Relaxed structures: Ti5Ga4

A uniaxial stress strained Ti5Ga4 along [0001]. Positive strain is tensile. The atoms and the rest of the lattice relaxed, so that the only stress is the imposed one.

Ti5Ga4 (P63/mcm), +1% uniaxial strain along [0001], relaxed in r2SCAN (VASP):
{"group": "P6_3/mcm", "cell": {"a": 7.811, "c": 5.453}, "sites": [["Ga", "2b", 0, 0, 0], ["Ga", "6g", 0, 0.3786, 0.75], ["Ti", "4d", "1/3", "2/3", 0], ["Ti", "6g", 0, 0.2844, 0.25]]}

Ti5Ga4 (P63/mcm), +1% uniaxial strain along [0001], relaxed in PBEsol (GPAW):
{"group": "P6_3/mcm", "cell": {"a": 7.77, "c": 5.399}, "sites": [["Ga", "2b", 0, 0, 0], ["Ga", "6g", 0, 0.3761, 0.75], ["Ti", "4d", "1/3", "2/3", 0], ["Ti", "6g", 0, 0.2872, 0.25]]}

Ti5Ga4 (P63/mcm), +2% uniaxial strain along [0001], relaxed in r2SCAN (VASP):
{"group": "P6_3/mcm", "cell": {"a": 7.797, "c": 5.507}, "sites": [["Ga", "2b", 0, 0, 0], ["Ga", "6g", 0, 0.3789, 0.75], ["Ti", "4d", "1/3", "2/3", 0], ["Ti", "6g", 0, 0.2838, 0.25]]}

Ti5Ga4 (P63/mcm), +2% uniaxial strain along [0001], relaxed in PBEsol (GPAW):
{"group": "P6_3/mcm", "cell": {"a": 7.755, "c": 5.452}, "sites": [["Ga", "2b", 0, 0, 0], ["Ga", "6g", 0, 0.3764, 0.75], ["Ti", "4d", "1/3", "2/3", 0], ["Ti", "6g", 0, 0.2867, 0.25]]}

Ti5Ga4 (P63/mcm), +3% uniaxial strain along [0001], relaxed in r2SCAN (VASP):
{"group": "P6_3/mcm", "cell": {"a": 7.783, "c": 5.561}, "sites": [["Ga", "2b", 0, 0, 0], ["Ga", "6g", 0, 0.3794, 0.75], ["Ti", "4d", "1/3", "2/3", 0], ["Ti", "6g", 0, 0.2829, 0.25]]}

Ti5Ga4 (P63/mcm), +3% uniaxial strain along [0001], relaxed in PBEsol (GPAW):
{"group": "P6_3/mcm", "cell": {"a": 7.741, "c": 5.506}, "sites": [["Ga", "2b", 0, 0, 0], ["Ga", "6g", 0, 0.3768, 0.75], ["Ti", "4d", "1/3", "2/3", 0], ["Ti", "6g", 0, 0.2862, 0.25]]}

Ti5Ga4 (P63/mcm), +3% uniaxial strain along [0001], other dimensions held, relaxed in r2SCAN (VASP):
{"group": "P6_3/mcm", "cell": {"a": 7.826, "c": 5.561}, "sites": [["Ga", "2b", 0, 0, 0], ["Ga", "6g", 0, 0.38, 0.75], ["Ti", "4d", "1/3", "2/3", 0], ["Ti", "6g", 0, 0.2823, 0.25]]}

Ti5Ga4 (P63/mcm), +3% uniaxial strain along [0001], other dimensions held, relaxed in PBEsol (GPAW):
{"group": "P6_3/mcm", "cell": {"a": 7.785, "c": 5.506}, "sites": [["Ga", "2b", 0, 0, 0], ["Ga", "6g", 0, 0.3775, 0.75], ["Ti", "4d", "1/3", "2/3", 0], ["Ti", "6g", 0, 0.2852, 0.25]]}
